Monoclinic Ca3PbAg4Bi4 from first principles

Ca3PbAg4Bi4 was derived from CaAgBi (P63mc) by replacing 25% of the Ca by Pb in an ordered pattern.

PBEsol: plane-wave DFT (our DFT code), gave the structure
HSE06: hybrid DFT (our DFT code), at the PBEsol geometry
MACE-MPA-0: machine-learned potential, relaxed for itself
r2SCAN: meta-GGA DFT (VASP), at the PBEsol geometry

Computing times, on virtual CPUs of a shared AMD EPYC server
Method | k-points | One run
PBEsol (our DFT code) | 7×7×7 | 1.7 min on 4 CPUs
r2SCAN (VASP) | 7×7×7 | not given
MN15-L (VASP) | 7×7×7 | not given
HSE06 (our DFT code) | 7×7×7 | 3.2 min on 16 CPUs
MACE-MPA-0 | n/a | under 1 s on 1 CPU
One run is the wall time to compute the 12-atom cell from scratch, at fixed geometry with those k-points, plus any analysis of its bands, orbitals and charges, which differs between methods.

HSE06 tends to make a metal's bands too wide and its moments too large, so a GGA is often nearer to measurement. The density of states is a broadened average over interpolated bands, and can be 20% or more from the value at the Fermi level itself.

data_Ca3PbAg4Bi4
_symmetry_space_group_name_H-M 'Cm'
_symmetry_Int_Tables_number 8
_cell_length_a 17.426
_cell_length_b 4.865
_cell_length_c 8.374
_cell_angle_alpha 90
_cell_angle_beta 118.66
_cell_angle_gamma 90
loop_
_atom_site_label
_atom_site_fract_x
_atom_site_fract_y
_atom_site_fract_z
Pb1 0.0054 0 0.0129
Ca1 0.5 0 0.4987
Ca2 0.2461 0 0.2476
Ca3 0.7563 0 0.7508
Ag1 0.0894 0 0.7613
Ag2 0.5916 0 0.2561
Ag3 0.8419 0 0.1773
Ag4 0.3427 0 0.6698
Bi1 0.386 0 0.053
Bi2 0.8911 0 0.5561
Bi3 0.6452 0 0.9721
Bi4 0.1418 0 0.4815

Property | Method and value
Formation energy (eV/atom) | PBEsol gives −0.423, MACE-MPA-0 gives −0.412
Volume per atom (Å³) | PBEsol gives 25.95, MACE-MPA-0 gives 27.53
Bulk modulus (GPa) | MACE-MPA-0 gives 38
Density of states within 0.4 eV of E_F (states/eV per atom) | PBEsol gives 0.14, HSE06 gives 0.07, r2SCAN gives 0.09

It has no band gap in PBEsol. It has none in HSE06 either.

At 0 K, MACE-MPA-0 finds no imaginary vibration in a supercell of 48 atoms. Its PBEsol energy of mixing from CaAgBi and PbAgBi in the P63mc structure is +9 meV/atom.